Relaxed structures: Sr2Cu3O5

In Sr2Cu3O5, one O atom in 20 (site 2 of 3) was replaced by N or S. All runs used one cell of 40 atoms, in which the atoms and the lattice relaxed.

Sr2Cu3O5 (Cmmm), relaxed in r2SCAN+D3(BJ)-ATM:
{"group": "Cmmm", "cell": {"a": 3.899, "b": 19.341, "c": 3.45}, "sites": [["Cu", "2c", 0, 0.5, 0.5], ["Cu", "4j", 0, 0.301, 0.5], ["O", "2d", 0, 0, 0.5], ["O", "4j", 0, 0.2033, 0.5], ["O", "4j", 0, 0.3984, 0.5], ["Sr", "4i", 0, 0.1012, 0]]}

Sr2Cu3O5 (Cmmm), relaxed in HISS (doubtful: it relaxed to a cell whose proportions differ from the given one's by over 8%):
{"group": "Cmmm", "cell": {"a": 3.764, "b": 20.738, "c": 3.42}, "sites": [["Cu", "2c", 0, 0.5, 0.5], ["Cu", "4j", 0, 0.2975, 0.5], ["O", "2d", 0, 0, 0.5], ["O", "4j", 0, 0.2072, 0.5], ["O", "4j", 0, 0.3847, 0.5], ["Sr", "4i", 0, 0.0987, 0]]}

N substituting for O (site 2 of 3) in Sr2Cu3O5 (Cmmm), 1 in 20, relaxed in r2SCAN:
40
Lattice="-7.798 0 -0.0001 -3.899 0 -6.9787 -1.9495 -9.6709 -3.4893" pbc="T T T"
O -5.839 -5.748 -8.761
Cu -7.798 -9.662 -8.723
O -11.697 -7.717 -8.723
O -7.798 -7.728 -8.723
Cu -11.697 -5.829 -8.723
Cu -7.798 -5.83 -8.723
O -9.757 -5.748 -8.686
Sr -9.749 -7.695 -6.963
Sr -5.847 -7.717 -6.988
Sr -7.794 -1.965 -6.981
Sr -3.904 -1.957 -6.977
O -9.748 -9.664 -5.234
O -7.796 -7.709 -5.234
O -3.901 -7.709 -5.234
Cu -7.753 -5.82 -5.235
Cu -3.944 -5.82 -5.234
O -9.748 -5.744 -5.234
N -5.849 -5.673 -5.234
Cu -9.748 -3.856 -5.234
O -7.775 -3.922 -5.231
O -3.922 -3.922 -5.237
Cu -5.849 -3.846 -5.234
O -9.748 -1.961 -5.234
O -5.849 -1.926 -5.234
Cu -9.748 -0.005 -5.234
O -7.808 -0.002 -5.227
O -3.889 -0.002 -5.241
Sr -9.746 -7.695 -3.505
Sr -5.85 -7.717 -3.48
Sr -7.793 -1.957 -3.491
Sr -3.904 -1.965 -3.487
Cu -1.947 -3.859 -1.752
O -7.798 -3.942 -1.745
Cu -5.851 -3.859 -1.737
O -3.899 -3.938 -1.745
O -5.849 -1.971 -1.744
O -1.949 -1.971 -1.746
Cu -5.847 -0.005 -1.744
O -3.899 -0.017 -1.745
Cu -1.951 -0.005 -1.746

N substituting for O (site 2 of 3) in Sr2Cu3O5 (Cmmm), 1 in 20, relaxed in PBEsol:
40
Lattice="-7.7594 0 0 -3.8797 0 -6.9264 -1.9399 -9.6403 -3.4632" pbc="T T T"
Cu -7.759 -9.633 -8.658
O -11.639 -7.698 -8.658
O -7.759 -7.706 -8.658
Cu -11.639 -5.816 -8.658
Cu -7.759 -5.816 -8.658
O -5.813 -5.731 -8.686
O -9.706 -5.731 -8.63
Sr -9.701 -7.676 -6.913
Sr -5.818 -7.703 -6.936
Sr -7.757 -1.955 -6.93
Sr -3.882 -1.946 -6.927
O -9.699 -9.632 -5.195
O -7.76 -7.69 -5.195
O -3.88 -7.69 -5.194
Cu -7.711 -5.804 -5.195
Cu -3.928 -5.804 -5.194
O -9.699 -5.726 -5.195
N -5.82 -5.649 -5.195
O -7.746 -3.904 -5.191
O -3.893 -3.904 -5.198
Cu -9.699 -3.84 -5.195
Cu -5.82 -3.822 -5.195
O -9.699 -1.952 -5.195
O -5.82 -1.919 -5.195
Cu -9.699 -0.005 -5.195
O -7.768 -0.003 -5.19
O -3.871 -0.003 -5.2
Sr -9.698 -7.676 -3.477
Sr -5.821 -7.703 -3.453
Sr -3.882 -1.955 -3.46
Sr -7.757 -1.946 -3.463
O -7.759 -3.93 -1.732
O -3.88 -3.927 -1.732
Cu -5.823 -3.843 -1.728
Cu -1.937 -3.843 -1.736
O -5.819 -1.961 -1.732
O -1.94 -1.961 -1.731
Cu -5.818 -0.005 -1.732
O -3.88 -0.017 -1.732
Cu -1.941 -0.005 -1.732

N substituting for O (site 2 of 3) in Sr2Cu3O5 (Cmmm), 1 in 20, relaxed in r2SCAN+D3(BJ)-ATM:
40
Lattice="-7.7803 0 -0.0001 -3.8902 0 -6.9291 -1.9451 -9.6573 -3.4645" pbc="T T T"
Cu -7.78 -9.649 -8.661
O -11.67 -7.706 -8.661
O -7.78 -7.717 -8.661
Cu -11.67 -5.821 -8.661
Cu -7.78 -5.822 -8.661
O -5.827 -5.741 -8.698
O -9.734 -5.741 -8.625
Sr -9.727 -7.686 -6.915
Sr -5.834 -7.707 -6.938
Sr -7.776 -1.961 -6.931
Sr -3.894 -1.954 -6.928
O -9.725 -9.651 -5.197
O -7.777 -7.698 -5.197
O -3.893 -7.698 -5.196
Cu -7.736 -5.812 -5.197
Cu -3.934 -5.812 -5.196
O -9.725 -5.735 -5.197
N -5.835 -5.664 -5.197
Cu -9.725 -3.85 -5.197
O -7.759 -3.917 -5.194
O -3.911 -3.917 -5.2
Cu -5.835 -3.839 -5.197
O -9.725 -1.957 -5.197
O -5.835 -1.924 -5.197
Cu -9.725 -0.004 -5.197
O -7.79 -0.002 -5.19
O -3.881 -0.002 -5.204
Sr -9.724 -7.686 -3.479
Sr -5.836 -7.707 -3.455
Sr -7.776 -1.954 -3.465
Sr -3.894 -1.961 -3.463
O -7.78 -3.936 -1.732
Cu -5.838 -3.853 -1.725
O -3.89 -3.932 -1.732
Cu -1.942 -3.853 -1.739
O -5.836 -1.968 -1.731
O -1.944 -1.968 -1.733
Cu -5.834 -0.005 -1.731
O -3.89 -0.016 -1.732
Cu -1.946 -0.005 -1.733

N substituting for O (site 2 of 3) in Sr2Cu3O5 (Cmmm), 1 in 20, relaxed in HISS:
40
Lattice="-7.6722 0 -0.0005 -3.8365 0 -6.9022 -1.9183 -9.9205 -3.4511" pbc="T T T"
O -5.695 -5.992 -8.664
O -9.587 -9.916 -8.621
Cu -7.673 -9.91 -8.628
O -5.758 -9.916 -8.635
O -7.673 -8.005 -8.628
O -11.509 -7.921 -8.628
Cu -11.509 -6.059 -8.628
Cu -7.673 -6.077 -8.628
O -9.65 -5.992 -8.592
Sr -9.589 -7.908 -6.856
Sr -5.756 -7.936 -6.886
Sr -11.511 -1.985 -6.93
Sr -7.67 -2.005 -6.943
O -9.591 -9.908 -5.177
O -7.633 -7.625 -5.177
O -3.876 -7.625 -5.176
O -9.591 -5.77 -5.177
Cu -7.644 -5.822 -5.179
Cu -3.865 -5.822 -5.174
N -5.754 -5.653 -5.177
O -7.606 -3.956 -5.171
O -3.903 -3.956 -5.183
Cu -5.754 -3.853 -5.177
Cu -9.591 -3.841 -5.177
O -9.591 -1.937 -5.177
O -5.754 -1.922 -5.177
Cu -9.591 -0.002 -5.177
Sr -9.592 -7.908 -3.498
Sr -5.753 -7.936 -3.468
Sr -7.67 -1.985 -3.424
Sr -3.838 -2.005 -3.411
O -7.672 -4.209 -1.726
O -3.836 -4.157 -1.726
Cu -5.748 -4.122 -1.718
Cu -1.924 -4.122 -1.733
O -5.767 -2.306 -1.727
O -1.905 -2.306 -1.724
Cu -5.754 -0.009 -1.723
O -3.836 -0.024 -1.726
Cu -1.918 -0.009 -1.729

S substituting for O (site 2 of 3) in Sr2Cu3O5 (Cmmm), 1 in 20, relaxed in r2SCAN:
40
Lattice="-7.9322 0 0.0001 -3.966 0 -6.9778 -1.983 -9.7665 -3.4889" pbc="T T T"
O -5.929 -9.763 -8.751
O -5.942 -5.822 -8.775
Cu -11.898 -9.764 -8.722
O -9.936 -9.763 -8.693
Cu -7.932 -9.714 -8.722
O -11.898 -7.802 -8.722
O -7.932 -7.8 -8.722
Cu -11.898 -5.899 -8.722
Cu -7.932 -5.897 -8.722
O -9.922 -5.822 -8.67
Sr -5.942 -7.92 -7.037
Sr -9.92 -7.805 -6.969
Sr -11.885 -1.974 -6.993
Sr -7.946 -1.986 -6.997
O -7.976 -7.812 -5.235
O -3.922 -7.812 -5.231
Cu -8.054 -5.877 -5.237
Cu -3.844 -5.877 -5.229
O -9.915 -5.741 -5.233
S -5.949 -5.701 -5.233
O -8.005 -3.92 -5.236
O -3.893 -3.92 -5.231
Cu -9.915 -3.836 -5.233
Cu -5.949 -3.641 -5.233
O -9.915 -1.943 -5.233
O -5.949 -1.815 -5.233
Sr -9.91 -7.805 -3.498
Sr -7.946 -1.974 -3.473
Sr -3.952 -1.986 -3.47
Sr -5.956 -7.92 -3.429
O -5.944 -2.024 -1.752
O -7.932 -4.005 -1.744
O -3.966 -4.004 -1.744
Cu -5.952 -3.924 -1.74
Cu -1.98 -3.924 -1.749
O -1.988 -2.024 -1.737
O -7.932 -0.034 -1.744
Cu -5.962 -0.028 -1.749
O -3.966 -0.024 -1.744
Cu -1.97 -0.028 -1.739

S substituting for O (site 2 of 3) in Sr2Cu3O5 (Cmmm), 1 in 20, relaxed in PBEsol:
40
Lattice="-7.8869 0 0.0003 -3.9432 0 -6.9304 -1.9716 -9.7263 -3.4652" pbc="T T T"
Cu -11.83 -9.723 -8.663
Cu -7.887 -9.67 -8.663
O -5.894 -9.723 -8.692
O -11.83 -7.773 -8.663
O -7.887 -7.768 -8.663
Cu -11.83 -5.878 -8.663
Cu -7.887 -5.874 -8.663
O -5.908 -5.796 -8.713
O -9.879 -9.723 -8.634
O -9.865 -5.796 -8.613
Sr -5.908 -7.889 -6.989
Sr -9.864 -7.776 -6.922
Sr -11.816 -1.961 -6.945
Sr -7.901 -1.974 -6.948
O -7.923 -7.79 -5.199
O -3.907 -7.79 -5.196
Cu -8.007 -5.863 -5.202
Cu -3.823 -5.863 -5.194
O -9.858 -5.718 -5.198
S -5.915 -5.679 -5.198
O -7.943 -3.909 -5.2
O -3.887 -3.909 -5.196
Cu -9.858 -3.818 -5.198
Cu -5.915 -3.623 -5.198
O -9.858 -1.93 -5.198
O -5.915 -1.802 -5.198
Sr -9.853 -7.776 -3.473
Sr -5.922 -7.889 -3.407
Sr -7.901 -1.961 -3.45
Sr -3.929 -1.974 -3.447
O -7.887 -3.986 -1.732
O -3.943 -3.985 -1.732
Cu -5.918 -3.901 -1.73
Cu -1.969 -3.901 -1.735
O -5.909 -2.008 -1.74
O -1.977 -2.008 -1.725
O -7.887 -0.032 -1.732
Cu -5.927 -0.029 -1.738
O -3.943 -0.026 -1.732
Cu -1.96 -0.029 -1.727

S substituting for O (site 2 of 3) in Sr2Cu3O5 (Cmmm), 1 in 20, relaxed in r2SCAN+D3(BJ)-ATM:
40
Lattice="-7.911 0 0.0001 -3.9555 0 -6.9269 -1.9777 -9.7536 -3.4634" pbc="T T T"
Cu -11.866 -9.752 -8.658
O -5.913 -9.751 -8.688
Cu -7.911 -9.701 -8.659
O -11.866 -7.792 -8.658
O -7.911 -7.789 -8.659
Cu -11.866 -5.891 -8.658
Cu -7.911 -5.889 -8.659
O -5.927 -5.814 -8.711
O -9.909 -9.751 -8.629
O -9.895 -5.814 -8.606
Sr -5.926 -7.909 -6.985
Sr -9.894 -7.795 -6.918
Sr -11.853 -1.971 -6.943
Sr -7.925 -1.982 -6.945
O -7.951 -7.803 -5.197
O -3.916 -7.803 -5.193
Cu -8.032 -5.87 -5.199
Cu -3.834 -5.87 -5.191
O -9.889 -5.735 -5.195
S -5.933 -5.693 -5.195
O -7.98 -3.915 -5.197
O -3.886 -3.915 -5.193
Cu -9.889 -3.832 -5.195
Cu -5.933 -3.636 -5.195
O -9.889 -1.941 -5.195
O -5.933 -1.813 -5.195
Sr -9.883 -7.795 -3.472
Sr -5.94 -7.909 -3.406
Sr -7.925 -1.971 -3.448
Sr -3.942 -1.982 -3.445
O -7.911 -3.999 -1.732
O -3.956 -3.997 -1.732
Cu -5.936 -3.919 -1.728
Cu -1.975 -3.919 -1.736
O -5.929 -2.021 -1.739
O -1.982 -2.021 -1.724
O -7.911 -0.032 -1.732
Cu -5.946 -0.028 -1.737
O -3.956 -0.025 -1.732
Cu -1.965 -0.028 -1.726

S substituting for O (site 2 of 3) in Sr2Cu3O5 (Cmmm), 1 in 20, relaxed in HSE06:
40
Lattice="-7.9528 0 -0.0005 -3.9768 0 -6.9604 -1.9884 -9.8641 -3.4802" pbc="T T T"
O -5.895 -5.946 -8.753
Cu -11.93 -9.862 -8.701
O -9.875 -9.844 -8.681
Cu -7.953 -9.806 -8.701
O -6.032 -9.844 -8.721
O -11.93 -7.888 -8.701
O -7.953 -7.925 -8.701
Cu -11.93 -6.004 -8.701
Cu -7.953 -6.01 -8.701
O -10.011 -5.946 -8.648
Sr -5.954 -7.986 -6.99
Sr -11.916 -1.986 -6.995
Sr -7.968 -2.006 -7.004
Sr -9.948 -7.899 -6.936
O -8.004 -7.724 -5.225
O -3.926 -7.724 -5.216
Cu -8.079 -5.848 -5.228
Cu -3.851 -5.848 -5.213
O -9.941 -5.715 -5.221
S -5.965 -5.678 -5.22
O -8.099 -3.924 -5.222
O -3.831 -3.924 -5.219
Cu -9.941 -3.841 -5.221
Cu -5.965 -3.603 -5.22
O -9.941 -1.964 -5.221
O -5.965 -1.773 -5.22
Sr -5.975 -7.986 -3.451
Sr -9.935 -7.899 -3.506
Sr -7.967 -1.986 -3.447
Sr -3.962 -2.006 -3.437
O -5.963 -2.209 -1.753
O -7.953 -4.129 -1.74
Cu -5.963 -4.059 -1.744
O -3.976 -4.113 -1.74
Cu -1.99 -4.059 -1.736
O -1.99 -2.209 -1.728
O -7.953 -0.039 -1.74
Cu -5.974 -0.023 -1.74
O -3.976 -0.028 -1.74
Cu -1.979 -0.023 -1.741

S substituting for O (site 2 of 3) in Sr2Cu3O5 (Cmmm), 1 in 20, relaxed in HISS:
40
Lattice="-7.9726 0 -0.0031 -3.989 0 -6.8943 -1.9945 -9.8372 -3.4472" pbc="T T T"
O -5.822 -5.942 -8.677
O -9.835 -9.811 -8.599
Cu -7.976 -9.775 -8.619
O -6.117 -9.811 -8.639
O -7.976 -7.936 -8.619
O -11.962 -7.847 -8.621
Cu -11.962 -5.996 -8.621
Cu -7.976 -6.013 -8.619
O -10.13 -5.942 -8.562
Sr -5.973 -7.954 -6.922
Sr -9.972 -7.879 -6.874
Sr -11.949 -1.98 -6.934
Sr -7.989 -2.008 -6.949
O -8.02 -7.641 -5.179
O -3.943 -7.641 -5.165
Cu -8.101 -5.805 -5.185
Cu -3.862 -5.805 -5.159
O -9.968 -5.691 -5.173
S -5.982 -5.61 -5.172
O -8.171 -3.92 -5.171
O -3.792 -3.92 -5.173
Cu -9.968 -3.839 -5.173
Cu -5.982 -3.548 -5.172
O -9.968 -1.995 -5.173
O -5.982 -1.735 -5.172
Cu -9.968 -0.009 -5.174
Sr -9.963 -7.879 -3.473
Sr -5.99 -7.954 -3.422
Sr -7.987 -1.98 -3.413
Sr -3.974 -2.008 -3.395
O -7.973 -4.147 -1.726
Cu -5.974 -4.084 -1.732
O -3.987 -4.109 -1.725
Cu -2 -4.084 -1.718
O -5.98 -2.261 -1.74
O -1.994 -2.261 -1.71
O -7.973 -0.035 -1.726
Cu -5.988 -0.015 -1.721
O -3.987 -0.027 -1.725
Cu -1.986 -0.015 -1.728
